Relaxed structures: Sr3NbFe2O9

One point defect at a time was put into Sr3NbFe2O9: Fe vacancy; Sr vacancy (site 2 of 2). The perfect cell has 45 atoms. Its lattice was held, and the atoms relaxed.

Sr3NbFe2O9 (P-3m1), spin-polarized, relaxed in r2SCAN+rVV10:
{"group": "P-3m1", "cell": {"a": 5.526, "c": 6.794}, "sites": [["Fe", "2d", "1/3", "2/3", 0.8412], ["Nb", "1b", 0, 0, 0.5], ["O", "3e", 0, 0.5, 0], ["O", "6i", 0.1675, 0.3351, 0.668], ["Sr", "1a", 0, 0, 0], ["Sr", "2d", "1/3", "2/3", 0.3232]]}

A neutral Fe vacancy in Sr3NbFe2O9 (P-3m1), 45-atom cell, spin-polarized, relaxed in r2SCAN:
{"group": "R3", "cell": {"a": 9.602, "c": 20.45}, "sites": [["Fe", "3a", 0, 0, 0.2794], ["Fe", "3a", 0, 0, 0.6147], ["Fe", "9b", 0.001, 0.3364, 0.0534], ["Nb", "9b", 0.0006, 0.6671, 0.1678], ["O", "9b", 0.0006, 0.497, 0.4427], ["O", "9b", 0.0041, 0.502, 0.1084], ["O", "9b", 0.0042, 0.1702, 0.3334], ["O", "9b", 0.0052, 0.8394, 0.2209], ["O", "9b", 0.1449, 0.4781, 0.6721], ["O", "9b", 0.157, 0.6684, 0.553], ["O", "9b", 0.1598, 0.3376, 0.1077], ["O", "9b", 0.1669, 0.1619, 0.5559], ["O", "9b", 0.1673, 0.4953, 0.336], ["Sr", "3a", 0, 0, 0.102], ["Sr", "3a", 0, 0, 0.4416], ["Sr", "3a", 0, 0, 0.7809], ["Sr", "9b", 0.0002, 0.3233, 0.8938], ["Sr", "9b", 0.0095, 0.6677, 0.6661]]}

A neutral Fe vacancy in Sr3NbFe2O9 (P-3m1), 45-atom cell, spin-polarized, relaxed in PBEsol:
{"group": "R3", "cell": {"a": 9.471, "c": 20.151}, "sites": [["Fe", "3a", 0, 0, 0.2809], ["Fe", "3a", 0, 0, 0.9469], ["Fe", "9b", 0.0009, 0.3377, 0.7194], ["Nb", "9b", 0.0003, 0.6649, 0.5007], ["O", "9b", 0.0005, 0.499, 0.1102], ["O", "9b", 0.001, 0.1661, 0.9992], ["O", "9b", 0.0035, 0.501, 0.7745], ["O", "9b", 0.0077, 0.8414, 0.8893], ["O", "9b", 0.1478, 0.4805, 0.3386], ["O", "9b", 0.1587, 0.6709, 0.221], ["O", "9b", 0.1595, 0.3387, 0.7749], ["O", "9b", 0.1595, 0.1577, 0.2243], ["O", "9b", 0.1649, 0.0043, 0.3337], ["Sr", "3a", 0, 0, 0.1073], ["Sr", "3a", 0, 0, 0.4471], ["Sr", "3a", 0, 0, 0.7671], ["Sr", "9b", 0.0003, 0.3218, 0.5609], ["Sr", "9b", 0.011, 0.6685, 0.3322]]}

A neutral Fe vacancy in Sr3NbFe2O9 (P-3m1), 45-atom cell, spin-polarized, relaxed in r2SCAN+rVV10:
{"group": "R3", "cell": {"a": 9.571, "c": 20.381}, "sites": [["Fe", "3a", 0, 0, 0.2794], ["Fe", "3a", 0, 0, 0.6148], ["Fe", "9b", 0.0011, 0.3361, 0.0533], ["Nb", "9b", 0, 0.6668, 0.5012], ["O", "9b", 0.0006, 0.4966, 0.4426], ["O", "9b", 0.0038, 0.5015, 0.1084], ["O", "9b", 0.0042, 0.1704, 0.3335], ["O", "9b", 0.005, 0.8393, 0.2211], ["O", "9b", 0.1458, 0.4791, 0.6718], ["O", "9b", 0.1579, 0.6683, 0.5532], ["O", "9b", 0.1601, 0.3374, 0.1078], ["O", "9b", 0.1666, 0.1618, 0.5559], ["O", "9b", 0.1671, 0.4956, 0.3359], ["Sr", "3a", 0, 0, 0.1021], ["Sr", "3a", 0, 0, 0.4417], ["Sr", "3a", 0, 0, 0.781], ["Sr", "9b", 0.0002, 0.3236, 0.8936], ["Sr", "9b", 0.0098, 0.6676, 0.666]]}

A neutral Sr vacancy (site 2 of 2) in Sr3NbFe2O9 (P-3m1), 45-atom cell, spin-polarized, relaxed in r2SCAN:
{"group": "R3", "cell": {"a": 9.602, "c": 20.45}, "sites": [["Fe", "3a", 0, 0, 0.279], ["Fe", "3a", 0, 0, 0.6145], ["Fe", "3a", 0, 0, 0.9467], ["Fe", "9b", 0.0002, 0.3343, 0.3866], ["Nb", "9b", 0.0088, 0.668, 0.4987], ["O", "9b", 0.0008, 0.176, 0.6645], ["O", "9b", 0.0025, 0.1673, 0.0006], ["O", "9b", 0.0034, 0.8375, 0.2231], ["O", "9b", 0.0101, 0.5038, 0.1103], ["O", "9b", 0.1632, 0.6674, 0.5597], ["O", "9b", 0.1649, 0.3346, 0.1102], ["O", "9b", 0.1652, 0.003, 0.3322], ["O", "9b", 0.1671, 0.1644, 0.5567], ["O", "9b", 0.1715, 0.3438, 0.778], ["Sr", "3a", 0, 0, 0.1097], ["Sr", "3a", 0, 0, 0.4425], ["Sr", "9b", 0.0014, 0.3366, 0.8903], ["Sr", "9b", 0.0056, 0.6679, 0.3335]]}

A neutral Sr vacancy (site 2 of 2) in Sr3NbFe2O9 (P-3m1), 45-atom cell, spin-polarized, relaxed in PBEsol:
{"group": "R3", "cell": {"a": 9.471, "c": 20.151}, "sites": [["Fe", "3a", 0, 0, 0.2823], ["Fe", "3a", 0, 0, 0.6145], ["Fe", "3a", 0, 0, 0.9467], ["Fe", "9b", 0.0005, 0.3335, 0.386], ["Nb", "9b", 0.0085, 0.6675, 0.1656], ["O", "9b", 0.0005, 0.1723, 0.3309], ["O", "9b", 0.0012, 0.1667, 0.6672], ["O", "9b", 0.0013, 0.8368, 0.8902], ["O", "9b", 0.0078, 0.5007, 0.7762], ["O", "9b", 0.1647, 0.1639, 0.2236], ["O", "9b", 0.1648, 0.3337, 0.7765], ["O", "9b", 0.1661, 0.6674, 0.2269], ["O", "9b", 0.1668, 0.0018, 0.9995], ["O", "9b", 0.1674, 0.3408, 0.4432], ["Sr", "3a", 0, 0, 0.1092], ["Sr", "3a", 0, 0, 0.776], ["Sr", "9b", 0.0008, 0.3352, 0.5571], ["Sr", "9b", 0.007, 0.6675, 0.0006]]}

A neutral Sr vacancy (site 2 of 2) in Sr3NbFe2O9 (P-3m1), 45-atom cell, spin-polarized, relaxed in r2SCAN+rVV10:
{"group": "R3", "cell": {"a": 9.571, "c": 20.381}, "sites": [["Fe", "3a", 0, 0, 0.2792], ["Fe", "3a", 0, 0, 0.6146], ["Fe", "3a", 0, 0, 0.9468], ["Fe", "9b", 0.0002, 0.3343, 0.3866], ["Nb", "9b", 0.0087, 0.6679, 0.4987], ["O", "9b", 0.0008, 0.1757, 0.6646], ["O", "9b", 0.0026, 0.1677, 0.0007], ["O", "9b", 0.0035, 0.8376, 0.223], ["O", "9b", 0.0099, 0.5031, 0.1101], ["O", "9b", 0.1636, 0.6675, 0.5599], ["O", "9b", 0.165, 0.003, 0.3321], ["O", "9b", 0.1651, 0.3348, 0.1101], ["O", "9b", 0.1667, 0.1641, 0.5567], ["O", "9b", 0.1709, 0.3436, 0.7779], ["Sr", "3a", 0, 0, 0.1097], ["Sr", "3a", 0, 0, 0.4425], ["Sr", "9b", 0.0013, 0.3363, 0.8902], ["Sr", "9b", 0.0056, 0.668, 0.3336]]}
